Relaxed structures: GaAlAs2

A uniaxial stress strained GaAlAs2 along [0001]. Positive strain is tensile. The atoms and the rest of the lattice relaxed, so that the only stress is the imposed one.

GaAlAs2 (P3m1), relaxed in revTPSS (VASP):
{"group": "P3m1", "cell": {"a": 4.007, "c": 6.587}, "sites": [["Al", "1a", 0, 0, 0.4988], ["As", "1a", 0, 0, 0.8739], ["As", "1c", "2/3", "1/3", 0.3748], ["Ga", "1c", "2/3", "1/3", 0.0006]]}

GaAlAs2 (P3m1), +1.2% uniaxial strain along [0001], relaxed in PBEsol (GPAW):
{"group": "P3m1", "cell": {"a": 4.002, "c": 6.679}, "sites": [["Al", "1a", 0, 0, 0.4998], ["As", "1a", 0, 0, 0.8724], ["As", "1c", "2/3", "1/3", 0.3741], ["Ga", "1c", "2/3", "1/3", 0.0017]]}

GaAlAs2 (P3m1), +1.2% uniaxial strain along [0001], relaxed in revTPSS (VASP):
{"group": "P3m1", "cell": {"a": 3.998, "c": 6.666}, "sites": [["Al", "1a", 0, 0, 0.4998], ["As", "1a", 0, 0, 0.8731], ["As", "1c", "2/3", "1/3", 0.3737], ["Ga", "1c", "2/3", "1/3", 0.0014]]}

GaAlAs2 (P3m1), +2.4% uniaxial strain along [0001], relaxed in PBEsol (GPAW):
{"group": "P3m1", "cell": {"a": 3.994, "c": 6.758}, "sites": [["Al", "1a", 0, 0, 0.5007], ["As", "1a", 0, 0, 0.8718], ["As", "1c", "2/3", "1/3", 0.3731], ["Ga", "1c", "2/3", "1/3", 0.0025]]}

GaAlAs2 (P3m1), +2.4% uniaxial strain along [0001], relaxed in revTPSS (VASP):
{"group": "P3m1", "cell": {"a": 3.99, "c": 6.745}, "sites": [["Al", "1a", 0, 0, 0.5005], ["As", "1a", 0, 0, 0.8723], ["As", "1c", "2/3", "1/3", 0.3727], ["Ga", "1c", "2/3", "1/3", 0.0024]]}

GaAlAs2 (P3m1), +3.6% uniaxial strain along [0001], relaxed in PBEsol (GPAW):
{"group": "P3m1", "cell": {"a": 3.986, "c": 6.837}, "sites": [["Al", "1a", 0, 0, 0.5014], ["As", "1a", 0, 0, 0.8712], ["As", "1c", "2/3", "1/3", 0.3722], ["Ga", "1c", "2/3", "1/3", 0.0032]]}

GaAlAs2 (P3m1), +3.6% uniaxial strain along [0001], relaxed in revTPSS (VASP):
{"group": "P3m1", "cell": {"a": 3.982, "c": 6.824}, "sites": [["Al", "1a", 0, 0, 0.5012], ["As", "1a", 0, 0, 0.8717], ["As", "1c", "2/3", "1/3", 0.3719], ["Ga", "1c", "2/3", "1/3", 0.0033]]}

GaAlAs2 (P3m1), +3.6% uniaxial strain along [0001], other dimensions held, relaxed in PBEsol (GPAW):
{"group": "P3m1", "cell": {"a": 4.011, "c": 6.837}, "sites": [["Al", "1a", 0, 0, 0.5009], ["As", "1a", 0, 0, 0.8716], ["As", "1c", "2/3", "1/3", 0.3727], ["Ga", "1c", "2/3", "1/3", 0.0027]]}

GaAlAs2 (P3m1), +3.6% uniaxial strain along [0001], other dimensions held, relaxed in revTPSS (VASP):
{"group": "P3m1", "cell": {"a": 4.007, "c": 6.824}, "sites": [["Al", "1a", 0, 0, 0.5007], ["As", "1a", 0, 0, 0.8721], ["As", "1c", "2/3", "1/3", 0.3725], ["Ga", "1c", "2/3", "1/3", 0.0027]]}
